Relaxed structures: MgYIr4

The amount of Pt in MgYIr4 was varied, by putting it in place of one Ir atom in cells of 48, 24 and 6 atoms. In each cell the atoms and the lattice relaxed.

MgYIr4 (F-43m), relaxed in LDA (GPAW):
{"group": "F-43m", "cell": {"a": 7.337}, "sites": [["Ir", "16e", 0.1247, 0.1247, 0.6247], ["Mg", "4c", 0.25, 0.25, 0.25], ["Y", "4a", 0, 0, 0]]}

MgYIr4 (F-43m), relaxed in vdW-DF2 (VASP):
{"group": "F-43m", "cell": {"a": 7.667}, "sites": [["Ir", "16e", 0.1247, 0.1247, 0.6247], ["Mg", "4c", 0.25, 0.25, 0.25], ["Y", "4a", 0, 0, 0]]}

MgYIr4 (F-43m), relaxed in LAK (VASP):
{"group": "F-43m", "cell": {"a": 7.493}, "sites": [["Ir", "16e", 0.1246, 0.1246, 0.6246], ["Mg", "4c", 0.25, 0.25, 0.25], ["Y", "4a", 0, 0, 0]]}

Pt substituting for Ir in MgYIr4 (F-43m), 3.12% Pt, relaxed in r2SCAN (our DFT code):
{"group": "R3m", "cell": {"a": 10.51, "c": 25.819}, "sites": [["Ir", "3a", 0, 0, 0.3121], ["Ir", "9b", 0.0827, 0.1655, 0.7278], ["Ir", "9b", 0.0829, 0.1658, 0.2287], ["Ir", "9b", 0.1663, 0.0831, 0.8978], ["Ir", "9b", 0.1668, 0.3336, 0.1457], ["Ir", "9b", 0.1668, 0.3336, 0.6458], ["Ir", "9b", 0.1672, 0.0836, 0.3955], ["Ir", "18c", 0.0003, 0.2502, 0.063], ["Ir", "18c", 0.0006, 0.2494, 0.5626], ["Mg", "3a", 0, 0, 0.1257], ["Mg", "3a", 0, 0, 0.6242], ["Mg", "9b", 0.0002, 0.5001, 0.6251], ["Mg", "9b", 0.0027, 0.5013, 0.1241], ["Pt", "3a", 0, 0, 0.8123], ["Y", "3a", 0, 0, 0.0011], ["Y", "3a", 0, 0, 0.4995], ["Y", "9b", 0.0002, 0.5001, 0.9995], ["Y", "9b", 0.0013, 0.5007, 0.5004]]}

Pt substituting for Ir in MgYIr4 (F-43m), 3.12% Pt, relaxed in PBEsol (our DFT code):
{"group": "R3m", "cell": {"a": 10.462, "c": 25.693}, "sites": [["Ir", "3a", 0, 0, 0.3121], ["Ir", "9b", 0.0828, 0.1657, 0.7278], ["Ir", "9b", 0.083, 0.166, 0.2288], ["Ir", "9b", 0.1663, 0.0832, 0.8975], ["Ir", "9b", 0.1668, 0.3335, 0.1457], ["Ir", "9b", 0.1668, 0.3336, 0.6458], ["Ir", "9b", 0.1671, 0.0836, 0.3956], ["Ir", "18c", 0.0003, 0.2501, 0.063], ["Ir", "18c", 0.0005, 0.2495, 0.5625], ["Mg", "3a", 0, 0, 0.1255], ["Mg", "3a", 0, 0, 0.6242], ["Mg", "9b", 0.0001, 0.5, 0.6251], ["Mg", "9b", 0.002, 0.501, 0.1243], ["Pt", "3a", 0, 0, 0.8123], ["Y", "3a", 0, 0, 0.0009], ["Y", "3a", 0, 0, 0.4996], ["Y", "9b", 0.0002, 0.5001, 0.9996], ["Y", "9b", 0.0011, 0.5006, 0.5004]]}

Pt substituting for Ir in MgYIr4 (F-43m), 3.12% Pt, relaxed in HSE06 (our DFT code):
{"group": "R3m", "cell": {"a": 10.477, "c": 25.739}, "sites": [["Ir", "3a", 0, 0, 0.3122], ["Ir", "9b", 0.0002, 0.5001, 0.8125], ["Ir", "9b", 0.0826, 0.1652, 0.7274], ["Ir", "9b", 0.0827, 0.1654, 0.2286], ["Ir", "9b", 0.1661, 0.0831, 0.898], ["Ir", "9b", 0.1669, 0.3339, 0.6459], ["Ir", "9b", 0.1675, 0.0837, 0.3954], ["Ir", "18c", 0.0004, 0.2502, 0.0632], ["Ir", "18c", 0.0007, 0.2488, 0.5626], ["Mg", "3a", 0, 0, 0.1256], ["Mg", "3a", 0, 0, 0.6242], ["Mg", "9b", 0.0004, 0.5002, 0.6251], ["Mg", "9b", 0.0028, 0.5014, 0.124], ["Pt", "3a", 0, 0, 0.8123], ["Y", "3a", 0, 0, 0.0011], ["Y", "3a", 0, 0, 0.4992], ["Y", "9b", 0.0003, 0.5001, 0.9994], ["Y", "9b", 0.0015, 0.5008, 0.5004]]}

Pt substituting for Ir in MgYIr4 (F-43m), 6.25% Pt, relaxed in r2SCAN (our DFT code):
{"group": "R3m", "cell": {"a": 10.506, "c": 12.933}, "sites": [["Ir", "9b", 0.0827, 0.1653, 0.5452], ["Ir", "9b", 0.1664, 0.0832, 0.2052], ["Ir", "9b", 0.167, 0.334, 0.7082], ["Ir", "18c", 0.0005, 0.2497, 0.8741], ["Mg", "3a", 0, 0, 0.7503], ["Mg", "9b", 0.0029, 0.5014, 0.7514], ["Pt", "3a", 0, 0, 0.3759], ["Y", "3a", 0, 0, 0.9987], ["Y", "9b", 0.0015, 0.5007, 0.0002]]}

Pt substituting for Ir in MgYIr4 (F-43m), 6.25% Pt, relaxed in PBEsol (our DFT code):
{"group": "R3m", "cell": {"a": 10.459, "c": 12.868}, "sites": [["Ir", "9b", 0.0827, 0.1655, 0.545], ["Ir", "9b", 0.1664, 0.0832, 0.2054], ["Ir", "9b", 0.1669, 0.3339, 0.7083], ["Ir", "18c", 0.0003, 0.2496, 0.8743], ["Mg", "3a", 0, 0, 0.7505], ["Mg", "9b", 0.0021, 0.5011, 0.751], ["Pt", "3a", 0, 0, 0.3758], ["Y", "3a", 0, 0, 0.999], ["Y", "9b", 0.0013, 0.5006, 0.0001]]}

Pt substituting for Ir in MgYIr4 (F-43m), 6.25% Pt, relaxed in HSE06 (our DFT code):
{"group": "R3m", "cell": {"a": 10.474, "c": 12.895}, "sites": [["Ir", "9b", 0.0825, 0.165, 0.5458], ["Ir", "9b", 0.1666, 0.0833, 0.2049], ["Ir", "9b", 0.167, 0.3341, 0.7079], ["Ir", "18c", 0.0005, 0.2495, 0.8738], ["Mg", "3a", 0, 0, 0.7504], ["Mg", "9b", 0.0031, 0.5016, 0.7517], ["Pt", "3a", 0, 0, 0.3759], ["Y", "3a", 0, 0, 0.9991], ["Y", "9b", 0.0016, 0.5008, 0.0004]]}

Pt substituting for Ir in MgYIr4 (F-43m), 25% Pt, relaxed in r2SCAN (our DFT code):
6
Lattice="0 3.722 3.722 3.7354 -0.0134 3.7354 3.722 3.722 0" pbc="T T T"
Ir 2.804 2.786 2.804
Ir 4.658 4.64 2.804
Y 3.729 7.437 3.729
Pt 4.666 2.778 4.666
Ir 2.804 4.64 4.658
Mg 5.568 5.598 5.568

Pt substituting for Ir in MgYIr4 (F-43m), 25% Pt, relaxed in PBEsol (our DFT code):
6
Lattice="0 3.7042 3.7042 3.7176 -0.0135 3.7176 3.7042 3.7042 0" pbc="T T T"
Ir 2.789 2.773 2.789
Ir 4.636 4.619 2.789
Y 3.711 7.401 3.711
Pt 4.642 2.766 4.642
Ir 2.789 4.619 4.636
Mg 5.547 5.566 5.547

Pt substituting for Ir in MgYIr4 (F-43m), 25% Pt, relaxed in LDA (GPAW):
6
Lattice="0 3.6722 3.6722 3.686 -0.0139 3.686 3.6722 3.6722 0" pbc="T T T"
Ir 2.765 2.749 2.765
Ir 4.596 4.579 2.765
Y 3.68 7.337 3.68
Pt 4.603 2.742 4.603
Ir 2.765 4.579 4.596
Mg 5.499 5.518 5.499

Pt substituting for Ir in MgYIr4 (F-43m), 25% Pt, relaxed in vdW-DF2 (VASP):
6
Lattice="0 3.8404 3.8404 3.8561 -0.0157 3.8561 3.8404 3.8404 0" pbc="T T T"
Ir 2.897 2.87 2.897
Ir 4.811 4.784 2.897
Y 3.848 7.673 3.848
Pt 4.82 2.861 4.82
Ir 2.897 4.784 4.811
Mg 5.733 5.788 5.733

Pt substituting for Ir in MgYIr4 (F-43m), 25% Pt, relaxed in LAK (VASP):
6
Lattice="0 3.7503 3.7503 3.7693 -0.0191 3.7693 3.7503 3.7503 0" pbc="T T T"
Ir 2.831 2.803 2.831
Ir 4.697 4.67 2.831
Y 3.758 7.493 3.758
Pt 4.708 2.792 4.708
Ir 2.831 4.67 4.697
Mg 5.605 5.646 5.605

Pt substituting for Ir in MgYIr4 (F-43m), 25% Pt, relaxed in HSE06 (our DFT code):
6
Lattice="0 3.7131 3.7131 3.7221 -0.009 3.7221 3.7131 3.7131 0" pbc="T T T"
Ir 2.797 2.781 2.797
Ir 4.645 4.629 2.797
Y 3.719 7.42 3.719
Ir 2.797 4.629 4.645
Pt 4.652 2.775 4.652
Mg 5.551 5.589 5.551

Pt substituting for Ir in MgYIr4 (F-43m), 25% Pt, relaxed in HSE12s (our DFT code):
6
Lattice="0 3.7057 3.7057 3.7153 -0.0096 3.7153 3.7057 3.7057 0" pbc="T T T"
Ir 2.792 2.776 2.792
Ir 4.636 4.619 2.792
Y 3.711 7.406 3.711
Pt 4.644 2.768 4.644
Ir 2.792 4.619 4.636
Mg 5.538 5.579 5.538
